Monoclinic Cd2SiGeP2Bi2 from first principles

This crystal was built from CdGePAs (I212121) by replacing As by Bi, then replacing 50% of the Ge by Si in an ordered pattern.

We optimised the atoms and lattice with plane-wave r2SCAN in our DFT code, keeping the symmetry. For comparison we relaxed it with the hybrid HISS (our DFT code), PBEsol (our DFT code) and the machine-learned potential PET-OMat-S.

Computing times, on virtual CPUs of a shared AMD EPYC server
Method | k-points | One run
r2SCAN (our DFT code) | 6×6×6 | 2.5 min on 1 CPU
r2SCAN (VASP) | 6×6×6 | not given
PBEsol (our DFT code) | 6×6×6 | 87 s on 1 CPU
r2SCAN+D3(BJ) (our DFT code) | 6×6×6 | 1.7 min on 1 CPU
HSE06 (our DFT code) | 3×3×3 | 2 min on 1 CPU
HISS (our DFT code) | 3×3×3 | 92 s on 1 CPU
PET-OMat-S | n/a | under 1 s on 1 CPU
One run is the wall time to compute the 8-atom cell from scratch, at fixed geometry with those k-points, plus any analysis of its bands, orbitals and charges, which differs between methods. Semilocal runs correct the energies, forces and stresses of HSE06 (our DFT code) and HISS (our DFT code) for a coarse k-mesh, and a single run's time leaves them out.

Spin-orbit coupling is left out of the properties listed below, though the crystal holds Bi. The formation energy's elemental references include orthorhombic P. HISS is a doubly range-separated hybrid on PBE, with exact exchange only at middle range.

The crystal is monoclinic (C2). Its primitive cell in extended XYZ format, in Å:
8
Lattice="-2.9548 3.1442 5.9218 2.9548 -3.1442 5.9218 2.9314 3.1223 -5.9218" pbc="T T T"
P 1.495 0.312 0.023
P 1.449 -0.323 5.945
Si 2.937 1.556 1.297
Ge 2.949 -1.578 4.547
Bi 1.469 3.061 2.929
Bi 4.405 0.051 2.929
Cd -0.018 4.7 1.132
Cd -0.006 1.567 4.885

At 0 K, r2SCAN finds no imaginary vibration at the zone centre. In r2SCAN it is unstable against its elements.

Property | Method and value
Band gap (eV) | r2SCAN gives 0.00, HISS gives 0.47, PBEsol gives 0.00
Formation energy (eV/atom) | r2SCAN gives 0.048, PBEsol gives 0.101, PET-OMat-S gives 0.093
Volume per atom (Å³) | r2SCAN gives 27.30, HISS gives 26.72, PBEsol gives 26.74, PET-OMat-S gives 28.34
Bulk modulus (GPa) | PBEsol gives 52, PET-OMat-S gives 45
Harmonic-mean electron mass (m_e) | HISS gives 0.045
Harmonic-mean hole mass (m_e) | HISS gives 0.08
Shear modulus (GPa) | PBEsol gives 20, PET-OMat-S gives 18

It has no band gap in r2SCAN.